Relaxed structures: ZnSiN2

In ZnSiN2, every Si atom was replaced by Ge or Sn. Each began in the structure of ZnSiN2, and the atoms and the lattice relaxed within its symmetry.

ZnSiN2 (P3m1), relaxed in revPBE+D3(BJ) (SIESTA):
{"group": "P3m1", "cell": {"a": 3.032, "c": 5.219}, "sites": [["N", "1a", 0, 0, 0.3374], ["N", "1b", "1/3", "2/3", 0.8945], ["Si", "1a", 0, 0, 0.0212], ["Zn", "1b", "1/3", "2/3", 0.4969]]}

ZnGeN2 (P3m1), relaxed in revPBE+D3(BJ) (SIESTA):
{"group": "P3m1", "cell": {"a": 3.197, "c": 5.319}, "sites": [["Ge", "1a", 0, 0, 0.021], ["N", "1a", 0, 0, 0.3596], ["N", "1b", "1/3", "2/3", 0.8802], ["Zn", "1b", "1/3", "2/3", 0.4892]]}

ZnSnN2 (P3m1), relaxed in revPBE+D3(BJ) (SIESTA):
{"group": "P3m1", "cell": {"a": 3.409, "c": 5.502}, "sites": [["N", "1a", 0, 0, 0.3876], ["N", "1b", "1/3", "2/3", 0.8633], ["Sn", "1a", 0, 0, 0.0161], ["Zn", "1b", "1/3", "2/3", 0.4831]]}

ZnGeN2 (P3m1), held on the lattice of ZnSiN2, relaxed in PBEsol (VASP):
{"group": "P3m1", "cell": {"a": 3.044, "c": 5.21}, "sites": [["Ge", "1a", 0, 0, 0.0196], ["N", "1a", 0, 0, 0.3544], ["N", "1b", "1/3", "2/3", 0.8784], ["Zn", "1b", "1/3", "2/3", 0.4976]]}

ZnGeN2 (P3m1), held on the lattice of ZnSiN2, relaxed in revPBE+D3(BJ) (SIESTA):
{"group": "P3m1", "cell": {"a": 3.031, "c": 5.219}, "sites": [["Ge", "1a", 0, 0, 0.0201], ["N", "1a", 0, 0, 0.3553], ["N", "1b", "1/3", "2/3", 0.8758], ["Zn", "1b", "1/3", "2/3", 0.4988]]}
